Mg4Pd3Cu (I4/mmm)

This crystal was modelled from Mg4Pt3Cu (I4/mmm) by replacing Pt by Pd.

Structure relaxed by r2SCAN in our DFT code. Relaxed separately: the hybrid HSE06 (our DFT code), PBEsol (our DFT code) and the hybrid HISS+SOC (our DFT code).

Computing times, on virtual CPUs of a shared AMD EPYC server
Method | k-points | One run
r2SCAN (our DFT code) | 9×9×9 | 57 s on 1 CPU
PBEsol (our DFT code) | 9×9×9 | 38 s on 1 CPU
TM (VASP) | 9×9×9 | not given
r2SCAN+rVV10 (our DFT code) | 9×9×9 | 90 s on 2 CPUs
HSE06 (our DFT code) | 7×7×7 | 62 s on 8 CPUs
HISS+SOC (our DFT code) | 7×7×7 | 3.5 min on 16 CPUs
One run is the wall time to compute the 8-atom cell from scratch, at fixed geometry with those k-points, plus any analysis of its bands, orbitals and charges, which differs between methods.

r2SCAN: This metal's shear constants change too much with the k-mesh or smearing to give. HSE06 tends to make a metal's bands too wide and its moments too large, so a GGA is often nearer to measurement. HISS+SOC tends to make a metal's bands too wide and its moments too large, so a GGA is often nearer to measurement. HISS is a doubly range-separated hybrid on PBE, with exact exchange only at middle range. The density of states is a broadened average over interpolated bands, and can be 20% or more from the value at the Fermi level itself.

Property | Method and value
Formation energy (eV/atom) | r2SCAN gives −0.554, HSE06 gives −0.675, PBEsol gives −0.535
Volume per atom (Å³) | r2SCAN gives 15.61, HSE06 gives 15.89, PBEsol gives 15.45, HISS+SOC gives 15.90
Bulk modulus (GPa) | r2SCAN gives 96, HSE06 gives 88, PBEsol gives 97
Density of states at E_F (states/eV per atom) | r2SCAN gives 0.36, HSE06 gives 0.30, PBEsol gives 0.38, HISS+SOC gives 0.29
Highest phonon at Γ (cm⁻¹) | HSE06 gives 293, PBEsol gives 307

It has no band gap in r2SCAN. It has none in HSE06 or HISS+SOC either. The force field EAM has no result, as it relaxes the parent to another structure.

At 0 K, HSE06 finds no imaginary vibration at the zone centre.

Tetragonal, I4/mmm (No. 139), with a = 4.444 Å, c = 12.650 Å
Mg 8g (0, 1/2, 0.1250)
Cu 2b (0, 0, 1/2)
Pd 2a (0, 0, 0), 4e (0, 0, 0.2511)